Relaxed structures: NiCuSe2S2

A uniaxial stress strained NiCuSe2S2 along [001]. Positive strain is tensile. Indices refer to the conventional cell of the ordered crystal (P2/m). The atoms and the rest of the lattice relaxed, so that the only stress is the imposed one.

NiCuSe2S2 (P2/m), +0.5% uniaxial strain along [001], relaxed in PBEsol (GPAW):
{"group": "P2/m", "cell": {"a": 4.782, "b": 3.634, "c": 5.777, "beta": 90.65}, "sites": [["Cu", "1h", 0.5, 0.5, 0.5], ["Ni", "1a", 0, 0, 0], ["S", "2m", 0.169, 0, 0.3847], ["Se", "2n", 0.2936, 0.5, 0.8843]]}

NiCuSe2S2 (P2/m), +1% uniaxial strain along [001], relaxed in PBEsol (GPAW):
{"group": "P2/m", "cell": {"a": 4.772, "b": 3.627, "c": 5.805, "beta": 90.61}, "sites": [["Cu", "1h", 0.5, 0.5, 0.5], ["Ni", "1a", 0, 0, 0], ["S", "2m", 0.1692, 0, 0.3852], ["Se", "2n", 0.2937, 0.5, 0.8842]]}

NiCuSe2S2 (P2/m), +1.5% uniaxial strain along [001], relaxed in PBEsol (GPAW):
{"group": "P2/m", "cell": {"a": 4.762, "b": 3.619, "c": 5.834, "beta": 90.56}, "sites": [["Cu", "1h", 0.5, 0.5, 0.5], ["Ni", "1a", 0, 0, 0], ["S", "2m", 0.1693, 0, 0.3858], ["Se", "2n", 0.2937, 0.5, 0.8842]]}

NiCuSe2S2 (P2/m), +1.5% uniaxial strain along [001], other dimensions held, relaxed in PBEsol (GPAW):
{"group": "P2/m", "cell": {"a": 4.792, "b": 3.642, "c": 5.834, "beta": 90.69}, "sites": [["Cu", "1h", 0.5, 0.5, 0.5], ["Ni", "1a", 0, 0, 0], ["S", "2m", 0.1686, 0, 0.3858], ["Se", "2n", 0.2935, 0.5, 0.8849]]}
